Relaxed structures: AuAgF6

In AuAgF6, one F atom in 18 was replaced by O, S or Cl. All runs used one cell of 24 atoms, in which the atoms and the lattice relaxed.

AuAgF6 (P312), relaxed in HSE06 (our DFT code):
{"group": "P312", "cell": {"a": 5.399, "c": 5.202}, "sites": [["Ag", "1a", 0, 0, 0], ["Au", "1f", "2/3", "1/3", 0.5], ["F", "6l", 0.3802, 0.048, 0.7144]]}

AuAgF6 (P312), relaxed in r2SCAN+D3(BJ) (our DFT code):
{"group": "P312", "cell": {"a": 5.079, "c": 5.159}, "sites": [["Ag", "1a", 0, 0, 0], ["Au", "1d", "1/3", "2/3", 0.5], ["F", "6l", 0.0268, 0.3579, 0.274]]}

AuAgF6 (P312), relaxed in PBEsol+D3 (SIESTA):
{"group": "P312", "cell": {"a": 4.969, "c": 5.15}, "sites": [["Ag", "1a", 0, 0, 0], ["Au", "1f", "2/3", "1/3", 0.5], ["F", "6l", 0.3496, 0.0109, 0.733]]}

O substituting for F in AuAgF6 (P312), 1 in 18, spin-polarized, relaxed in HSE06 (our DFT code):
24
Lattice="2.6573 4.7531 -5.2037 2.6331 -4.556 -5.043 -5.3714 0.0776 -5.1654" pbc="T T T"
F -1.882 -2.669 -11.761
F 0.588 1.958 -11.752
F 1.1 -1.227 -11.644
F 3.475 0.034 -11.649
Ag -0.127 0.185 -10.193
Ag -2.631 -4.223 -10.074
F -1.281 -1.593 -8.855
F 1.856 -0.093 -8.787
F -0.826 1.983 -8.823
F 1.542 3.23 -8.843
Au -2.811 -1.489 -7.723
Au 2.681 -1.416 -7.7
Au 0.01 3.285 -7.716
F 1.116 -1.518 -6.627
F -4.336 -1.347 -6.574
F -1.966 -0.094 -6.642
F 0.728 1.906 -6.627
F 3.372 -0.076 -6.535
Ag -0.073 0.013 -5.236
F -0.662 1.798 -3.805
F 1.831 -0.249 -3.728
F 1.613 3.24 -3.739
O 1.759 -2.942 -3.629
F -3.375 -0.092 -3.621

O substituting for F in AuAgF6 (P312), 1 in 18, spin-polarized, relaxed in PBEsol (our DFT code):
24
Lattice="2.5294 4.5216 -5.0804 2.5544 -4.3519 -4.9159 -5.1625 0.106 -5.0388" pbc="T T T"
F -1.771 -2.567 -11.364
F 0.628 1.812 -11.4
F -1.706 3.254 -11.398
F 0.952 -1.226 -11.308
F -1.852 0.14 -11.344
F 3.374 0.079 -11.292
Ag -0.079 0.173 -9.997
Ag -2.5 -4.041 -9.852
F -1.112 -1.398 -8.69
F 1.702 -0.022 -8.681
F -0.839 1.761 -8.695
Au -2.68 -1.386 -7.53
Au 2.576 -1.331 -7.512
Au -0.008 3.097 -7.536
F 0.968 -1.398 -6.408
F -1.862 0.027 -6.377
F 0.696 1.667 -6.403
Ag -0.046 0.013 -5.074
F -0.71 1.623 -3.758
F 1.703 -0.146 -3.683
F 1.624 3.093 -3.721
O 1.68 -2.85 -3.606
F -0.967 -1.438 -3.631
F -3.285 -0.012 -3.596

O substituting for F in AuAgF6 (P312), 1 in 18, spin-polarized, relaxed in r2SCAN (our DFT code):
24
Lattice="2.5039 4.508 -5.1478 2.5497 -4.3633 -4.9924 -5.1306 0.1118 -5.1103" pbc="T T T"
F -1.739 -2.565 -11.558
F 0.61 1.803 -11.585
F -1.706 3.231 -11.594
F 0.953 -1.219 -11.486
F -1.868 0.127 -11.53
F 3.362 0.056 -11.467
Ag -0.096 0.174 -10.133
Ag -2.461 -4.04 -9.995
F -1.107 -1.429 -8.796
F 1.697 -0.055 -8.786
F -0.848 1.773 -8.79
Au -2.664 -1.383 -7.64
Au 2.564 -1.356 -7.626
Au -0.014 3.093 -7.633
F 0.966 -1.434 -6.527
F -1.852 0.025 -6.484
F 0.68 1.674 -6.503
Ag -0.041 -0.008 -5.148
F -0.694 1.613 -3.797
O 1.663 -2.849 -3.652
F -0.957 -1.46 -3.654
F 1.715 -0.147 -3.719
F 1.61 3.078 -3.75
F -3.24 -0.005 -3.63

O substituting for F in AuAgF6 (P312), 1 in 18, spin-polarized, relaxed in r2SCAN+D3(BJ) (our DFT code):
24
Lattice="2.4666 4.4672 -5.1562 2.5235 -4.3271 -4.9976 -5.0771 0.1189 -5.1228" pbc="T T T"
F -1.712 -2.538 -11.578
F -1.867 0.151 -11.554
F 0.603 1.789 -11.602
F -1.715 3.203 -11.616
F 0.919 -1.211 -11.504
F 3.319 0.07 -11.482
Ag -0.109 0.182 -10.154
Ag -2.426 -3.996 -10.015
F -1.08 -1.416 -8.809
F 1.666 -0.049 -8.807
F -0.864 1.753 -8.8
Au -2.636 -1.363 -7.654
Au 2.531 -1.346 -7.641
Au -0.023 3.068 -7.643
F 0.933 -1.436 -6.545
F -1.841 0.048 -6.491
F 0.672 1.652 -6.509
Ag -0.039 -0.014 -5.156
F -0.697 1.587 -3.807
F 1.604 3.045 -3.758
O 1.635 -2.828 -3.659
F -0.93 -1.46 -3.657
F 1.702 -0.133 -3.724
F -3.199 0.012 -3.636

S substituting for F in AuAgF6 (P312), 1 in 18, spin-polarized, relaxed in PBEsol (our DFT code):
24
Lattice="2.5816 4.5504 -5.0445 2.6419 -4.5298 -4.9959 -5.2346 0.0614 -5.0246" pbc="T T T"
F -1.699 -0.014 -11.537
F 0.702 1.682 -11.487
F 1.014 -1.41 -11.38
F -1.822 -2.796 -11.33
F 3.458 -0.165 -11.347
F -1.611 3.192 -11.306
Ag 0.02 0.068 -10.055
Ag -2.515 -4.442 -9.965
F -1.102 -1.371 -8.771
F 1.846 -0.145 -8.744
F -0.776 1.666 -8.719
Au 2.672 -1.505 -7.541
Au -2.658 -1.425 -7.54
Au -0.016 3.031 -7.522
F 0.712 1.625 -6.368
F 1.145 -1.412 -6.27
F -1.716 -0.108 -6.329
Ag 0.002 0.015 -4.975
S 1.399 -2.884 -3.902
F 1.588 2.978 -3.763
F -0.972 -1.548 -3.592
F -3.355 -0.125 -3.629
F 1.756 -0.039 -3.591
F -0.793 1.606 -3.603

S substituting for F in AuAgF6 (P312), 1 in 18, spin-polarized, relaxed in r2SCAN (our DFT code):
24
Lattice="2.5784 4.5479 -5.1187 2.6801 -4.5376 -5.0575 -5.2433 0.0919 -5.0787" pbc="T T T"
F -1.691 0.002 -11.718
F 0.724 1.721 -11.658
F -1.807 -2.749 -11.495
F 1.063 -1.425 -11.527
F 3.487 -0.172 -11.492
F -1.576 3.197 -11.487
Ag 0.036 0.094 -10.191
F 1.858 -0.187 -8.851
F -1.083 -1.348 -8.843
F -0.789 1.703 -8.805
Au 2.682 -1.518 -7.648
Au -2.626 -1.388 -7.624
Au -0.025 3.047 -7.607
F 0.731 1.648 -6.476
F 1.162 -1.381 -6.406
F -1.708 -0.078 -6.398
Ag 0.029 0.027 -5.029
Ag -5.139 0.082 -5.028
S 1.461 -2.88 -3.961
F 1.541 2.925 -3.801
F -1.011 -1.508 -3.616
F -3.373 -0.113 -3.622
F 1.816 -0.033 -3.607
F -0.83 1.6 -3.619

S substituting for F in AuAgF6 (P312), 1 in 18, spin-polarized, relaxed in r2SCAN+D3(BJ) (our DFT code):
24
Lattice="2.5516 4.4907 -5.1344 2.6561 -4.4861 -5.0747 -5.1863 0.0915 -5.0914" pbc="T T T"
F -1.668 0.018 -11.764
F 0.752 1.689 -11.688
F 1.037 -1.42 -11.561
F -1.772 -2.729 -11.528
F 3.455 -0.157 -11.523
F -1.563 3.135 -11.518
Ag 0.034 0.099 -10.229
F -1.043 -1.33 -8.867
F 1.838 -0.178 -8.885
F -0.795 1.674 -8.832
Au 2.654 -1.508 -7.676
Au -2.586 -1.373 -7.644
Au -0.028 3.011 -7.626
F 0.739 1.616 -6.496
F 1.136 -1.369 -6.429
F -1.692 -0.057 -6.412
Ag 0.035 0.023 -5.042
Ag -5.081 0.071 -5.045
S 1.446 -2.849 -3.977
F 1.535 2.87 -3.818
F -0.988 -1.494 -3.622
F -3.344 -0.089 -3.626
F 1.799 -0.017 -3.615
F -0.842 1.56 -3.624

Cl substituting for F in AuAgF6 (P312), 1 in 18, relaxed in HSE06 (our DFT code):
24
Lattice="2.753 4.7471 -5.2244 2.7783 -4.7633 -5.2258 -5.4279 0.0137 -5.173" pbc="T T T"
Ag 0.048 -0.007 -10.435
Ag -2.619 4.732 -10.377
F -1.174 -1.576 -8.962
F 2 -0.3 -8.994
F -0.693 1.837 -8.924
F -0.728 4.518 -8.867
F -3.389 -0.083 -8.803
Au 2.77 -1.635 -7.868
Au -2.659 -1.512 -7.768
Au 0.054 3.168 -7.782
F 1.206 -1.6 -6.785
F 3.525 -2.97 -6.748
F -1.942 -2.938 -6.72
F 3.532 -0.305 -6.735
F 0.837 1.818 -6.696
F -1.495 3.161 -6.674
F -4.137 -1.424 -6.558
F -1.697 -0.25 -6.649
F 0.828 4.489 -6.648
Ag 0.129 -0.022 -5.188
Cl 1.596 -2.968 -3.878
F -0.758 1.786 -3.76
F -1.153 -1.539 -3.666
F 1.552 3.118 -3.73

Cl substituting for F in AuAgF6 (P312), 1 in 18, relaxed in PBEsol (our DFT code):
24
Lattice="2.6223 4.5398 -5.0581 2.6209 -4.5765 -5.092 -5.2042 -0.0193 -5.0549" pbc="T T T"
F -1.839 -2.972 -11.518
F 1.066 -1.541 -11.514
F -1.769 -0.257 -11.514
F 3.459 -0.235 -11.507
F 0.79 1.614 -11.506
F -1.487 3.111 -11.387
Ag 0.017 -0.031 -10.162
Ag -2.563 4.47 -10.113
F -1.02 -1.466 -8.805
F 1.82 -0.234 -8.826
F -0.716 1.624 -8.771
Au 2.624 -1.582 -7.639
Au -2.566 -1.486 -7.572
Au 0.023 3.001 -7.585
F 1.04 -1.476 -6.494
F -1.623 -0.173 -6.402
F 0.811 1.62 -6.443
Ag 0.088 -0.012 -5.042
Cl 1.473 -2.956 -3.807
F -1.019 -1.482 -3.678
F -3.419 -0.176 -3.661
F -0.75 1.606 -3.704
F 1.588 2.96 -3.691
F 1.839 -0.05 -3.627

Cl substituting for F in AuAgF6 (P312), 1 in 18, relaxed in r2SCAN (our DFT code):
24
Lattice="2.6356 4.5071 -5.12 2.6326 -4.5683 -5.1775 -5.1983 -0.033 -5.1124" pbc="T T T"
F -1.823 -3.005 -11.702
F 1.092 -1.589 -11.689
F -1.777 -0.305 -11.686
F 3.45 -0.251 -11.678
F 0.843 1.582 -11.689
Ag 0.028 -0.048 -10.312
Ag -2.551 4.391 -10.246
F -1 -1.476 -8.903
F 1.828 -0.269 -8.933
F -0.701 1.614 -8.861
F -3.31 -0.057 -8.754
Au 2.626 -1.609 -7.755
Au -2.529 -1.486 -7.67
Au 0.027 2.978 -7.672
F 1.047 -1.517 -6.624
F -1.584 -0.194 -6.494
F 0.843 1.615 -6.545
F -4.055 -1.451 -6.428
Ag 0.127 -0.033 -5.104
Cl 1.493 -2.921 -3.871
F -1.044 -1.453 -3.704
F -3.439 -0.177 -3.673
F -0.757 1.585 -3.733
F 1.573 2.924 -3.716

Cl substituting for F in AuAgF6 (P312), 1 in 18, relaxed in r2SCAN+D3(BJ) (our DFT code):
24
Lattice="2.615 4.4534 -5.129 2.6083 -4.5162 -5.1899 -5.1513 -0.037 -5.1214" pbc="T T T"
F -1.793 -2.987 -11.723
F 1.07 -1.588 -11.709
F -1.766 -0.291 -11.706
F 3.415 -0.232 -11.701
F 0.862 1.545 -11.715
F -1.408 2.996 -11.57
Ag 0.028 -0.05 -10.336
Ag -2.525 4.324 -10.269
F 1.802 -0.256 -8.95
F -0.971 -1.465 -8.922
F -0.704 1.584 -8.879
F -3.273 -0.042 -8.766
Au 2.599 -1.594 -7.77
Au -2.498 -1.474 -7.686
Au 0.025 2.943 -7.685
F 1.022 -1.51 -6.636
F 0.858 1.588 -6.561
F -1.567 -0.179 -6.504
Ag 0.135 -0.033 -5.113
Cl 1.474 -2.89 -3.885
F -1.03 -1.431 -3.713
F -3.421 -0.158 -3.675
F -0.763 1.551 -3.737
F 1.568 2.881 -3.721

Cl substituting for F in AuAgF6 (P312), 1 in 18, relaxed in PBEsol+D3 (SIESTA):
24
Lattice="2.5404 4.3704 -5.0999 2.5569 -4.4246 -5.1407 -5.0584 -0.0128 -5.099" pbc="T T T"
F -1.73 -2.929 -11.571
F 0.973 -1.555 -11.588
F -1.764 -0.177 -11.571
F 3.354 -0.153 -11.581
F 0.884 1.508 -11.593
F -1.459 2.905 -11.46
Ag 0.013 -0.025 -10.274
Ag -2.5 4.262 -10.197
F -0.903 -1.472 -8.93
F 1.743 -0.186 -8.927
F -0.768 1.546 -8.891
Au 2.536 -1.556 -7.689
Au 0.004 2.908 -7.653
Au -2.448 -1.436 -7.648
F 0.923 -1.484 -6.527
F -1.566 -0.05 -6.478
F 0.896 1.541 -6.519
Ag 0.11 0.013 -5.103
Cl 1.345 -2.898 -3.826
F -0.949 -1.41 -3.748
F -3.362 -0.054 -3.678
F 1.81 0.011 -3.688
F -0.801 1.484 -3.742
F 1.59 2.793 -3.722
